Magnetic moments of Co3NiSb2As6 (P2/m)

The starting structure is that of Fe3NiAs8 (P2/m), with Fe replaced by Co, and the As on one of its sites replaced by Sb.

VASP relaxed the atoms and the lattice in PBE, with PBE PAW potentials (Co, Ni_pv, As, Sb), a 520 eV cutoff, Gaussian smearing of 0.1 eV and 5×8×2 k-points along the computed cell's own vectors. The spins are collinear and spin–orbit coupling is left out, so no moment has an orbital part. An atom's moment is the part within a sphere round it, so the atoms' moments needn't add up to the cell's.

Computing times, on virtual CPUs of a shared server
Method | k-points | Work | Runs | Total CPU time
PBE (VASP) | 5×8×2 | 1 cell of 12 atoms, relaxed | 7 | 5.2 h
A total includes any relaxation, mostly from another method's geometry, and further runs for band edges, spin states, other properties or references, whose cells and meshes can differ.

A machine-learned potential finds that the relaxed structure, once disturbed, distorts and gains about 13 meV per atom or more. The PBE formation energy is against the pure elements, each relaxed by the same method, and has no fitted corrections. In a test on known compounds, such values lay typically 0.05 eV per atom from measured enthalpies, and over 0.18 in one case of ten. It doesn't show whether the crystal is stable against other compounds.

The crystal is monoclinic, P2/m (No. 10), with a = 5.051 Å, b = 3.390 Å, c = 12.066 Å, β = 91.2°. These and the sites are of the conventional cell, and the computed one has 12 atoms.

Element | Site | Position | Spin moment in PBE (μB)
Co | 2n | 0.4834, 1/2, 0.2618 | 0.00
Co | 1a | 0, 0, 0 | 0.00
Ni | 1c | 0, 0, 1/2 | 0.00
As | 2n | 0.3034, 1/2, 0.4351 | 0.00
As | 2m | 0.1896, 0, 0.1882 | 0.00
As | 2m | 0.2068, 0, 0.6807 | 0.00
Sb | 2n | 0.7017, 1/2, 0.0804 | 0.00

Property | Method and value
Net spin moment of the 12-atom cell | PBE gives 0.00 μB
Formation energy | PBE gives −0.217 eV/atom
Volume | PBE gives 17.21 Å³ per atom

In PBE the state given has no atom with a moment of 0.1 μB or more, and no gap or one of under 0.1 eV. Its spins started with sizes of 2.5 μB on Co and 1.5 μB on Ni. The crystal was first relaxed from a start with parallel spins, and two other patterns of signs were then tried at that geometry. Both ended with much the same moments as the first. An order that wasn't tried may lie lower. The relaxation kept the symmetry of the atoms and their starting spins. Any distortions of under 0.02 Å were then averaged out.